Relaxed structures: InGaSSe

The amount of Pb in InGaSSe was varied, by putting it in place of one Ga atom in cells of 32 and 16 atoms. In each cell the atoms and the lattice relaxed.

InGaSSe (P-6m2), relaxed in rVV10:
{"group": "P-6m2", "cell": {"a": 3.892, "c": 16.206}, "sites": [["Ga", "2g", 0, 0, 0.4235], ["In", "2i", "2/3", "1/3", 0.0875], ["S", "2g", 0, 0, 0.1625], ["Se", "2i", "2/3", "1/3", 0.3521]]}

Pb substituting for Ga in InGaSSe (P-6m2), 12.5% Pb, spin-polarized, relaxed in rVV10:
{"group": "P3m1", "cell": {"a": 7.871, "c": 16.317}, "sites": [["Ga", "1a", 0, 0, 0.3954], ["Ga", "3d", 0.5006, 0.0012, 0.425], ["Ga", "3d", 0.5026, 0.0052, 0.5785], ["In", "1b", "1/3", "2/3", 0.0877], ["In", "1b", "1/3", "2/3", 0.914], ["In", "3d", 0.3332, 0.1666, 0.9137], ["In", "3d", 0.3337, 0.1668, 0.0879], ["Pb", "1a", 0, 0, 0.5713], ["S", "1a", 0, 0, 0.1613], ["S", "1a", 0, 0, 0.8403], ["S", "3d", 0.0005, 0.5002, 0.161], ["S", "3d", 0.0005, 0.5003, 0.8408], ["Se", "1b", "1/3", "2/3", 0.3565], ["Se", "1b", "1/3", "2/3", 0.6449], ["Se", "3d", 0.3518, 0.1759, 0.347], ["Se", "3d", 0.3576, 0.1788, 0.6556]]}

Pb substituting for Ga in InGaSSe (P-6m2), 25% Pb, relaxed in rVV10:
16
Lattice="3.9322 0.0155 0.051 -1.9526 3.3752 -0.0772 0.4298 -0.5028 32.9241" pbc="T T T"
In 3.713 0.362 1.334
S -0.219 2.626 2.451
Se 3.545 0.359 5.554
Ga -0.39 2.619 6.669
Pb 0.567 0.987 9.337
Se 2.479 2.122 11.028
S 0.47 1.871 14.026
In -1.514 3.003 15.182
In -1.548 3.056 18.017
S 0.404 1.96 19.262
Se 0.329 -0.308 22.353
Ga 0.327 1.968 23.46
Ga 0.295 2.002 25.942
Se 0.267 -0.24 27.12
S 0.283 2.05 30.138
In 0.252 -0.192 31.371
